Relaxed structures: BaSrNb2O6

In BaSrNb2O6, one O atom in 18 was replaced by H or N. All runs used one cell of 30 atoms, in which the atoms and the lattice relaxed.

BaSrNb2O6 (I4/mmm), relaxed in PBEsol (VASP):
{"group": "I4/mmm", "cell": {"a": 5.731, "c": 8.096}, "sites": [["Ba", "2a", 0, 0, 0], ["Nb", "4d", 0, 0.5, 0.25], ["O", "4c", 0, 0.5, 0], ["O", "8f", 0.25, 0.25, 0.25], ["Sr", "2b", 0, 0, 0.5]]}

H substituting for O in BaSrNb2O6 (I4/mmm), 1 in 18, relaxed in PBEsol (VASP):
{"group": "Immm", "cell": {"a": 5.733, "b": 5.738, "c": 24.231}, "sites": [["Ba", "2a", 0, 0, 0], ["Ba", "4i", 0, 0, 0.3336], ["H", "2b", 0, 0.5, 0.5], ["Nb", "4j", 0, 0.5, 0.0832], ["Nb", "4j", 0, 0.5, 0.2501], ["Nb", "4j", 0, 0.5, 0.4165], ["O", "2d", 0, 0.5, 0], ["O", "4j", 0, 0.5, 0.1673], ["O", "4j", 0, 0.5, 0.3338], ["O", "8k", 0.25, 0.25, 0.25], ["O", "16o", 0.2499, 0.2504, 0.0826], ["Sr", "2c", 0, 0, 0.5], ["Sr", "4i", 0, 0, 0.1669]]}

N substituting for O in BaSrNb2O6 (I4/mmm), 1 in 18, relaxed in PBEsol (VASP):
{"group": "Immm", "cell": {"a": 5.719, "b": 5.735, "c": 24.363}, "sites": [["Ba", "2a", 0, 0, 0], ["Ba", "4i", 0, 0, 0.3336], ["N", "2d", 0, 0.5, 0], ["Nb", "4j", 0, 0.5, 0.0804], ["Nb", "4j", 0, 0.5, 0.2494], ["Nb", "4j", 0, 0.5, 0.4163], ["O", "2b", 0, 0.5, 0.5], ["O", "4j", 0, 0.5, 0.168], ["O", "4j", 0, 0.5, 0.3327], ["O", "8k", 0.25, 0.25, 0.25], ["O", "16o", 0.2493, 0.2517, 0.4156], ["Sr", "2c", 0, 0, 0.5], ["Sr", "4i", 0, 0, 0.1654]]}
